Relaxed structures: Ga2NP

Films of Ga2NP with (010) faces were cut to different thicknesses. Each has the bulk's composition, and bare surfaces. Indices refer to the conventional cell of the ordered crystal (Cm). The in-plane lattice was held at the bulk's, and all atoms relaxed.

Ga2NP (Cm), relaxed in HSE06:
{"group": "Cm", "cell": {"a": 12.945, "b": 3.528, "c": 6.1, "beta": 117.18}, "sites": [["Ga", "2a", 0.0011, 0.5, 0.8626], ["Ga", "2a", 0.2323, 0.5, 0.364], ["Ga", "2a", 0.2696, 0, 0.9695], ["Ga", "2a", 0.4969, 0.5, 0.3099], ["N", "2a", 0.0537, 0.5, 0.2181], ["N", "2a", 0.3209, 0.5, 0.1554], ["P", "2a", 0.0713, 0, 0.7426], ["P", "2a", 0.304, 0, 0.6279]]}

Ga2NP (Cm), relaxed in r2SCAN+rVV10:
{"group": "Cm", "cell": {"a": 12.913, "b": 3.518, "c": 6.069, "beta": 117.14}, "sites": [["Ga", "2a", 0.0008, 0.5, 0.8617], ["Ga", "2a", 0.2321, 0.5, 0.3639], ["Ga", "2a", 0.2696, 0, 0.969], ["Ga", "2a", 0.4969, 0.5, 0.3106], ["N", "2a", 0.0537, 0.5, 0.2186], ["N", "2a", 0.3211, 0.5, 0.1554], ["P", "2a", 0.0715, 0, 0.7434], ["P", "2a", 0.3042, 0, 0.6272]]}

The (010) surface of Ga2NP (Cm), 3.5 Å film, relaxed in HSE06:
16
Lattice="11.5157 0.0104 0 -0.1074 6.0962 0 0 0 14.7592" pbc="T T F"
P 1.712 5.124 5.709
P 5.162 0.951 5.903
Ga 2.918 0.847 6.479
Ga 2.989 3.769 7.064
Ga 5.902 5.286 7.083
Ga -0.064 5.379 7.147
N 10.579 0.864 7.195
N 2.04 2.193 7.376
N 7.744 5.246 7.384
Ga 5.747 2.336 7.612
N 4.767 3.907 7.564
Ga 8.801 0.726 7.695
Ga 0.198 2.233 7.676
Ga 8.622 3.9 8.28
P 10.866 4.005 8.856
P 7.524 2.081 9.05

The (010) surface of Ga2NP (Cm), 3.5 Å film, relaxed in PBEsol:
16
Lattice="11.4995 -0.0011 0 -0.1133 6.0828 0 0 0 14.7592" pbc="T T F"
P 1.71 5.113 5.712
P 5.146 0.944 5.895
Ga 2.916 0.841 6.508
Ga 2.981 3.765 7.071
Ga 5.881 5.274 7.084
N 10.564 0.847 7.177
Ga -0.061 5.357 7.153
N 2.035 2.188 7.404
N 7.728 5.229 7.356
Ga 5.745 2.315 7.606
N 4.757 3.889 7.582
Ga 8.787 0.723 7.688
Ga 0.187 2.233 7.675
Ga 8.609 3.881 8.252
P 10.839 3.985 8.864
P 7.516 2.071 9.047

The (010) surface of Ga2NP (Cm), 3.5 Å film, relaxed in r2SCAN:
16
Lattice="11.5196 0.0241 0 -0.1002 6.0866 0 0 0 14.7592" pbc="T T F"
P 1.725 5.124 5.721
P 5.158 0.955 5.909
Ga 2.922 0.85 6.492
Ga 2.994 3.769 7.071
Ga 5.907 5.283 7.081
Ga -0.053 5.365 7.15
N 10.583 0.874 7.186
N 2.043 2.193 7.392
N 7.753 5.249 7.367
Ga 5.757 2.334 7.609
N 4.773 3.905 7.573
Ga 8.804 0.737 7.688
Ga 0.197 2.228 7.678
Ga 8.632 3.905 8.267
P 10.868 4.01 8.85
P 7.534 2.093 9.038

The (010) surface of Ga2NP (Cm), 3.5 Å film, relaxed in r2SCAN+rVV10:
16
Lattice="11.491 0.0213 0 -0.1014 6.0708 0 0 0 14.7592" pbc="T T F"
P 1.719 5.105 5.715
P 5.148 0.957 5.904
Ga 2.916 0.846 6.492
Ga 2.983 3.759 7.076
Ga 5.89 5.27 7.077
Ga -0.055 5.35 7.144
N 10.555 0.872 7.176
N 2.039 2.183 7.402
N 7.734 5.229 7.357
Ga 5.741 2.325 7.615
N 4.759 3.897 7.583
Ga 8.78 0.734 7.683
Ga 0.195 2.224 7.682
Ga 8.61 3.892 8.268
P 10.843 4.003 8.855
P 7.515 2.08 9.045

The (010) surface of Ga2NP (Cm), 5.3 Å film, relaxed in HSE06:
24
Lattice="11.5157 0.0104 0 -0.1074 6.0962 0 0 0 16.5183" pbc="T T F"
P 2.178 4.826 6.113
P 4.974 1.389 6.152
Ga 8.88 0.634 6.734
N 10.733 0.777 6.669
N 7.655 5.229 6.681
Ga 0.026 5.254 6.666
Ga 2.864 0.868 6.802
Ga 5.808 5.448 6.842
Ga 11.453 1.718 8.259
N 2.028 1.89 8.259
P 7.838 2.082 8.259
Ga 5.523 2.355 8.259
Ga 2.824 3.922 8.259
P 10.612 3.889 8.259
N 4.964 4.277 8.259
Ga 8.299 4.299 8.259
Ga 2.864 0.868 9.717
Ga 5.808 5.448 9.676
Ga 8.88 0.634 9.784
N 10.733 0.777 9.849
N 7.655 5.229 9.837
Ga 0.026 5.254 9.853
P 4.974 1.389 10.366
P 2.178 4.826 10.406

The (010) surface of Ga2NP (Cm), 5.3 Å film, relaxed in PBEsol:
24
Lattice="11.4995 -0.0011 0 -0.1133 6.0828 0 0 0 16.5183" pbc="T T F"
P 4.965 1.397 6.149
P 2.182 4.803 6.11
Ga 8.874 0.619 6.745
N 10.728 0.766 6.658
Ga 0.035 5.236 6.677
N 7.632 5.202 6.667
Ga 2.86 0.858 6.809
Ga 5.785 5.447 6.852
Ga 11.441 1.698 8.259
N 2.015 1.89 8.259
P 7.82 2.068 8.259
Ga 5.502 2.341 8.259
Ga 2.814 3.915 8.259
P 10.579 3.862 8.259
N 4.943 4.262 8.259
Ga 8.274 4.288 8.259
Ga 2.86 0.858 9.709
Ga 5.785 5.447 9.667
Ga 8.874 0.619 9.773
Ga 0.035 5.236 9.841
N 10.728 0.766 9.86
N 7.632 5.202 9.851
P 4.965 1.397 10.37
P 2.182 4.803 10.408

The (010) surface of Ga2NP (Cm), 5.3 Å film, relaxed in r2SCAN:
24
Lattice="11.5196 0.0241 0 -0.1002 6.0866 0 0 0 16.5183" pbc="T T F"
P 2.182 4.819 6.116
P 4.974 1.391 6.157
Ga 8.882 0.648 6.737
N 10.736 0.792 6.669
Ga 0.035 5.246 6.667
N 7.665 5.23 6.681
Ga 2.866 0.866 6.801
Ga 5.817 5.445 6.843
Ga 11.461 1.732 8.259
N 2.028 1.887 8.259
P 7.84 2.096 8.259
Ga 5.53 2.353 8.259
Ga 2.83 3.919 8.259
P 10.624 3.899 8.259
N 4.969 4.272 8.259
Ga 8.318 4.302 8.259
Ga 2.866 0.866 9.717
Ga 5.817 5.445 9.675
Ga 8.882 0.648 9.781
N 10.736 0.792 9.849
N 7.665 5.23 9.837
Ga 0.035 5.246 9.851
P 4.974 1.391 10.361
P 2.182 4.819 10.402

The (010) surface of Ga2NP (Cm), 5.3 Å film, relaxed in r2SCAN+rVV10:
24
Lattice="11.491 0.0213 0 -0.1014 6.0708 0 0 0 16.5183" pbc="T T F"
P 2.181 4.798 6.116
P 4.961 1.395 6.156
Ga 8.861 0.646 6.736
N 10.714 0.789 6.668
Ga 0.036 5.228 6.667
N 7.643 5.213 6.68
Ga 2.857 0.862 6.801
Ga 5.796 5.432 6.843
Ga 11.436 1.724 8.259
N 2.022 1.881 8.259
P 7.819 2.087 8.259
Ga 5.512 2.347 8.259
Ga 2.822 3.906 8.259
P 10.595 3.885 8.259
N 4.951 4.264 8.259
Ga 8.293 4.292 8.259
Ga 2.857 0.862 9.717
Ga 5.796 5.432 9.675
Ga 8.861 0.646 9.782
N 7.643 5.213 9.839
N 10.714 0.789 9.85
Ga 0.036 5.228 9.851
P 4.961 1.395 10.363
P 2.181 4.798 10.403

The (010) surface of Ga2NP (Cm), 7.0 Å film, relaxed in HSE06:
32
Lattice="11.5157 0.0104 0 -0.1074 6.0962 0 0 0 18.2775" pbc="T T F"
P 2.126 4.915 5.927
P 5.016 1.195 6.033
Ga 0.063 5.325 6.736
N 10.737 0.834 6.807
Ga 2.878 0.867 6.793
Ga 8.904 0.636 6.944
N 7.659 5.25 6.951
Ga 5.801 5.372 7
Ga 5.609 2.251 8.018
Ga 2.865 3.894 7.972
N 2.039 2.006 8.113
N 4.946 4.084 8.2
Ga 11.476 1.854 8.252
P 7.874 2.055 8.398
P 10.662 4.043 8.355
Ga 8.368 4.276 8.41
P 4.958 0.99 9.922
Ga 2.664 1.223 9.868
P 2.062 5.098 9.88
Ga 5.664 4.896 10.025
N 10.757 1.041 10.078
N 7.743 5.06 10.165
Ga 8.676 0.851 10.305
Ga 11.313 5.305 10.26
N 1.955 2.197 11.326
Ga 0.097 2.319 11.278
Ga 3.093 3.679 11.333
Ga 5.875 2.282 11.542
N 4.926 3.877 11.471
Ga 8.582 3.92 11.484
P 10.72 4.249 12.245
P 7.938 1.872 12.351

The (010) surface of Ga2NP (Cm), 7.0 Å film, relaxed in PBEsol:
32
Lattice="11.4995 -0.0011 0 -0.1133 6.0828 0 0 0 18.2775" pbc="T T F"
P 2.132 4.895 5.931
P 5.003 1.195 6.031
N 10.731 0.826 6.802
Ga 2.876 0.855 6.813
Ga 0.076 5.312 6.751
N 7.635 5.222 6.939
Ga 8.897 0.621 6.956
Ga 5.776 5.366 7.01
Ga 5.597 2.237 8.018
Ga 2.856 3.886 7.981
N 2.027 2.004 8.12
N 4.928 4.068 8.206
Ga 11.458 1.84 8.261
P 7.858 2.041 8.397
P 10.639 4.025 8.36
Ga 8.35 4.26 8.408
P 4.946 0.984 9.917
Ga 2.657 1.219 9.87
P 2.052 5.083 9.88
Ga 5.652 4.882 10.017
N 10.734 1.026 10.072
N 7.72 5.045 10.157
Ga 8.662 0.844 10.297
Ga 11.29 5.277 10.259
N 1.942 2.182 11.338
Ga 0.083 2.325 11.267
Ga 3.09 3.663 11.321
Ga 5.882 2.27 11.526
N 4.924 3.868 11.475
Ga 8.569 3.896 11.464
P 10.697 4.236 12.247
P 7.939 1.853 12.347

The (010) surface of Ga2NP (Cm), 7.0 Å film, relaxed in r2SCAN:
32
Lattice="11.5196 0.0241 0 -0.1002 6.0866 0 0 0 18.2775" pbc="T T F"
P 2.131 4.912 5.934
P 5.018 1.199 6.044
Ga 0.07 5.317 6.736
N 10.74 0.849 6.808
Ga 2.88 0.871 6.788
Ga 8.906 0.646 6.948
N 7.667 5.247 6.953
Ga 5.808 5.364 6.996
Ga 5.617 2.247 8.026
Ga 2.871 3.896 7.977
N 2.042 2.007 8.113
N 4.951 4.081 8.202
Ga 11.484 1.87 8.252
P 10.669 4.052 8.348
P 7.878 2.063 8.395
Ga 8.382 4.275 8.412
P 4.96 0.997 9.93
Ga 2.672 1.22 9.866
P 2.068 5.094 9.883
Ga 5.674 4.902 10.026
N 10.761 1.05 10.075
N 7.751 5.063 10.165
Ga 8.681 0.865 10.3
Ga 11.326 5.303 10.251
N 1.957 2.191 11.325
Ga 0.099 2.308 11.281
Ga 3.096 3.677 11.33
Ga 5.88 2.285 11.541
N 4.931 3.88 11.469
Ga 8.589 3.927 11.489
P 10.728 4.255 12.233
P 7.941 1.88 12.344

The (010) surface of Ga2NP (Cm), 7.0 Å film, relaxed in r2SCAN+rVV10:
32
Lattice="11.491 0.0213 0 -0.1014 6.0708 0 0 0 18.2775" pbc="T T F"
P 2.132 4.89 5.936
P 5.004 1.202 6.043
Ga 0.073 5.3 6.738
N 10.718 0.847 6.806
Ga 2.871 0.868 6.793
Ga 8.885 0.643 6.945
N 7.645 5.229 6.949
Ga 5.788 5.351 6.997
Ga 5.601 2.241 8.027
Ga 2.864 3.884 7.982
N 2.034 2.002 8.117
N 4.936 4.071 8.207
Ga 11.455 1.862 8.256
P 7.858 2.054 8.395
P 10.642 4.04 8.351
Ga 8.358 4.264 8.411
P 4.947 0.994 9.927
Ga 2.663 1.218 9.867
P 2.061 5.079 9.883
Ga 5.659 4.887 10.022
N 10.732 1.047 10.071
N 7.729 5.048 10.16
Ga 8.66 0.859 10.295
Ga 11.296 5.287 10.25
N 1.95 2.183 11.329
Ga 0.093 2.305 11.281
Ga 3.089 3.668 11.333
Ga 5.869 2.276 11.539
N 4.922 3.872 11.471
Ga 8.565 3.914 11.484
P 10.699 4.248 12.235
P 7.928 1.865 12.341

The (010) surface of Ga2NP (Cm), 8.8 Å film, relaxed in HSE06:
40
Lattice="11.5157 0.0104 0 -0.1074 6.0962 0 0 0 20.0366" pbc="T T F"
P 2.217 4.879 6.035
P 4.954 1.286 6.101
Ga 0.098 5.275 6.689
Ga 8.94 0.613 6.804
N 10.784 0.787 6.784
Ga 2.884 0.847 6.948
N 7.659 5.257 6.851
Ga 5.815 5.453 7.004
Ga 5.605 2.323 8.078
Ga 2.882 3.882 8.101
P 7.884 2.079 8.191
P 10.628 3.939 8.199
Ga 11.475 1.777 8.31
N 2.027 1.966 8.295
N 4.975 4.179 8.283
Ga 8.342 4.297 8.355
Ga 8.717 0.864 10.018
N 10.797 0.908 10.018
Ga 2.673 1.199 10.018
P 4.966 1.189 10.018
P 2.127 4.99 10.018
Ga 5.642 5.011 10.018
N 7.71 5.144 10.018
Ga 11.348 5.165 10.018
Ga 11.475 1.777 11.727
N 2.027 1.966 11.742
Ga 8.342 4.297 11.681
P 7.884 2.079 11.845
P 10.628 3.939 11.838
N 4.975 4.179 11.754
Ga 2.882 3.882 11.936
Ga 5.605 2.323 11.959
Ga 5.815 5.453 13.032
Ga 2.884 0.847 13.089
Ga 8.94 0.613 13.233
N 7.659 5.257 13.186
N 10.784 0.787 13.253
Ga 0.098 5.275 13.347
P 4.954 1.286 13.936
P 2.217 4.879 14.001

The (010) surface of Ga2NP (Cm), 8.8 Å film, relaxed in PBEsol:
40
Lattice="11.4995 -0.0011 0 -0.1133 6.0828 0 0 0 20.0366" pbc="T T F"
P 2.226 4.858 6.038
P 4.941 1.289 6.097
Ga 0.111 5.262 6.71
Ga 8.935 0.598 6.819
N 10.782 0.778 6.779
N 7.637 5.227 6.845
Ga 2.883 0.836 6.968
Ga 5.794 5.454 7.018
Ga 5.59 2.308 8.079
Ga 2.877 3.873 8.106
P 7.871 2.066 8.197
P 10.597 3.912 8.202
Ga 11.458 1.757 8.317
N 2.013 1.967 8.3
N 4.962 4.165 8.288
Ga 8.318 4.284 8.36
Ga 8.706 0.855 10.018
N 10.775 0.888 10.018
Ga 2.665 1.196 10.018
P 4.956 1.184 10.018
P 2.121 4.977 10.018
Ga 5.625 5.003 10.018
N 7.686 5.128 10.018
Ga 11.325 5.135 10.018
Ga 11.458 1.757 11.719
N 2.013 1.967 11.737
N 4.962 4.165 11.748
Ga 8.318 4.284 11.677
P 7.871 2.066 11.84
P 10.597 3.912 11.835
Ga 2.877 3.873 11.931
Ga 5.59 2.308 11.957
Ga 5.794 5.454 13.018
Ga 2.883 0.836 13.069
Ga 8.935 0.598 13.218
N 7.637 5.227 13.192
N 10.782 0.778 13.258
Ga 0.111 5.262 13.327
P 4.941 1.289 13.94
P 2.226 4.858 13.998

The (010) surface of Ga2NP (Cm), 8.8 Å film, relaxed in r2SCAN+rVV10:
40
Lattice="11.491 0.0213 0 -0.1014 6.0708 0 0 0 20.0366" pbc="T T F"
P 2.218 4.848 6.048
P 4.94 1.298 6.107
Ga 0.108 5.251 6.7
Ga 8.92 0.625 6.809
N 10.765 0.8 6.789
Ga 2.874 0.843 6.945
N 7.644 5.237 6.854
Ga 5.802 5.439 7.003
Ga 5.594 2.315 8.085
Ga 2.885 3.864 8.108
P 7.869 2.084 8.2
P 10.606 3.932 8.206
Ga 11.457 1.78 8.317
N 2.021 1.956 8.297
N 4.969 4.171 8.287
Ga 8.33 4.29 8.361
Ga 8.703 0.874 10.018
N 10.773 0.913 10.018
Ga 2.668 1.189 10.018
P 4.954 1.19 10.018
P 2.131 4.965 10.018
Ga 5.636 5.003 10.018
N 7.697 5.134 10.018
Ga 11.333 5.149 10.018
Ga 11.457 1.78 11.719
N 2.021 1.956 11.739
N 4.969 4.171 11.75
Ga 8.33 4.29 11.676
P 7.869 2.084 11.837
P 10.606 3.932 11.831
Ga 2.885 3.864 11.929
Ga 5.594 2.315 11.952
Ga 5.802 5.439 13.034
Ga 2.874 0.843 13.091
Ga 8.92 0.625 13.227
N 10.765 0.8 13.248
N 7.644 5.237 13.183
Ga 0.108 5.251 13.337
P 4.94 1.298 13.93
P 2.218 4.848 13.989
